Relaxed structures: Mg2SnSiN4

In Mg2SnSiN4, one N atom in 16 was replaced by C or O. All runs used one cell of 32 atoms, in which the atoms and the lattice relaxed.

C substituting for N in Mg2SnSiN4 (I-4), 1 in 16, spin-polarized, relaxed in PBE (VASP):
32
Lattice="4.7513 4.7708 -0.0255 -4.7345 4.754 0.0196 -0.0507 -4.7679 8.937" pbc="T T T"
Mg 0.018 9.509 0.001
N -1.323 1.326 1.014
N -3.396 3.393 0.997
N 1.361 3.452 0.964
N -1.299 6.086 0.972
Mg 0.006 2.457 2.186
Sn -2.36 4.755 2.205
Sn 2.365 4.785 2.213
Mg 0.002 7.148 2.222
N 3.678 3.733 3.438
C 1.048 1.019 3.481
N -1.04 3.712 3.463
N 1.027 5.8 3.456
Si -0.059 -0.044 4.522
Mg -2.391 2.372 4.476
Mg 2.361 2.475 4.472
Si -0.02 4.766 4.46
N 3.662 1.053 5.435
N 0.989 -1.085 5.498
N -1.093 1.013 5.517
N 0.998 3.744 5.497
Sn -0.046 -2.41 6.724
Mg 2.338 -0.007 6.674
Sn -0.03 2.373 6.692
Mg -2.419 -0.006 6.757
N -1.367 -1.363 7.947
N 1.313 1.332 7.901
N -1.361 3.407 7.923
N -3.457 1.323 7.975
Mg -0.026 0.007 8.9
Si -2.393 2.372 8.937
Si 2.339 2.369 8.912

O substituting for N in Mg2SnSiN4 (I-4), 1 in 16, spin-polarized, relaxed in PBE (VASP):
32
Lattice="4.7395 4.7097 -0.0219 -4.7527 4.7229 0.0448 -0.0567 -4.6946 8.9836" pbc="T T T"
Mg -4.735 4.715 0.054
N -1.248 6.045 0.937
N -1.324 1.3 1.026
N -3.395 3.356 0.996
N 1.36 3.351 1.024
Sn 2.336 4.733 2.241
Sn -2.355 4.752 2.203
Mg -0.017 2.349 2.253
Mg -0.008 7.099 2.253
N -1.056 3.676 3.485
N 3.679 3.716 3.471
N 1.008 5.754 3.489
O 0.83 1.153 3.71
Mg -2.429 2.397 4.513
Mg 2.33 2.383 4.502
Si -0.036 4.721 4.493
Si -0.123 0.025 4.585
N 3.667 1.04 5.445
N 0.978 -1.002 5.496
N 0.986 3.69 5.521
N -1.15 1.046 5.582
Sn -0.042 -2.355 6.731
Mg 2.337 0.02 6.702
Mg -2.447 0.007 6.811
Sn -0.061 2.377 6.77
N 1.302 1.321 7.943
N -1.362 -1.337 7.982
N -3.473 1.353 8.016
N -1.393 3.432 7.981
Mg -0.013 -0.007 8.959
Si 2.33 2.347 8.964
Si -2.404 2.38 8.997
